Monoclinic NbPCl from first principles

This crystal was modelled from TaPCl (Cm; itself made from TaTe2 by substitution) by replacing Ta by Nb.

Method
The geometry is from r2SCAN (VASP, 500 eV cutoff) under symmetry constraints. Single-point runs followed with the hybrid HSE06 (VASP). Values from PBEsol (GPAW) follow a separate relaxation.

Computing times, on virtual CPUs of a shared AMD EPYC server
Method | k-points | One run
r2SCAN (VASP) | 10×10×5 | not given
r2SCAN (GPAW) | 10×10×5 | 15 min on 8 CPUs
PBEsol (GPAW) | 10×10×5 | 3.9 min on 8 CPUs
r2SCAN+SOC (VASP) | 10×10×5 | not given
rSCAN (GPAW) | 10×10×5 | 9.8 min on 8 CPUs
OFR2 (VASP) | 10×10×5 | not given
HSE06 (VASP) | 10×10×6 | not given
RPA@r2SCAN (VASP) | n/a | not given
PBEsol+DMFT (w2dynamics) | 10×6×10 | not given
One run is the wall time to compute the 9-atom cell from scratch, at fixed geometry with those k-points, plus any analysis of its bands, orbitals and charges, which differs between methods. HSE06 (VASP) takes its exact exchange from every second k-point along each axis. The RPA's time for a cell covers about twenty starts of its program, on the primitive cell and several k-meshes, which count as one run. DMFT's k-points and times are for primitive cells, which can have fewer atoms, and one run covers its bands and all the iterations of its loop.

The formation energy's elemental references include orthorhombic P. HSE06 tends to make a metal's bands too wide and its moments too large, so a GGA is often nearer to measurement. The density of states is a broadened average over interpolated bands, and can be 20% or more from the value at the Fermi level itself.

Structure
{"space_group": "Cm (No. 8)", "abc_angstrom": [16.47, 3.348, 6.674], "angles": [90, 106.88, 90], "sites": [["P", "2a", 0.7419, 0, 0.6881], ["P", "2a", 0.0467, 0, 0.4231], ["P", "2a", 0.9522, 0, 0.598], ["Cl", "2a", 0.3989, 0, 0.0526], ["Cl", "2a", 0.6072, 0, 0.9423], ["Cl", "2a", 0.2555, 0, 0.2762], ["Nb", "2a", 0.0113, 0, 0.0284], ["Nb", "2a", 0.3503, 0, 0.6634], ["Nb", "2a", 0.6359, 0, 0.3279]]}

Stability
At 0 K, local-orbital PBEsol in the program SIESTA finds no imaginary vibration at the zone centre, though the machine-learned potential PET-OMat-S finds it unstable, with imaginary vibration in a supercell of 72 atoms (down to 96i cm⁻¹). The RPA's numerical error is about 5 meV per atom in a crystal with a clear gap and 15 in one without, or at times three times that, so it doesn't resolve smaller differences. In RPA@r2SCAN (VASP), at the r2SCAN geometry, this crystal's formation energy from the elements is −0.740 eV/atom.

Properties
Property | r2SCAN | HSE06 | PBEsol
Formation energy (eV/atom) | −0.824 | n/a | −0.779
Volume per atom (Å³) | 19.56 | n/a | 18.60
Density of states at E_F (states/eV per atom) | 0.24 | 0.11 | 0.36

It has no band gap in r2SCAN, and the states at the Fermi level are mainly Nb d. It has none in HSE06 either. Dynamical mean-field theory (PBEsol+DMFT in w2dynamics; U = 3.1 eV and J = 0.48 eV on Nb d; a static U of 4 eV on Cl p and 2 eV on P p) describes the paramagnet at 600 K. Such results depend on U and J, and some true Mott insulators stay metals. The paramagnet is a Fermi liquid. It has a mass enhancement of 1.1 and no large unscreened d moment.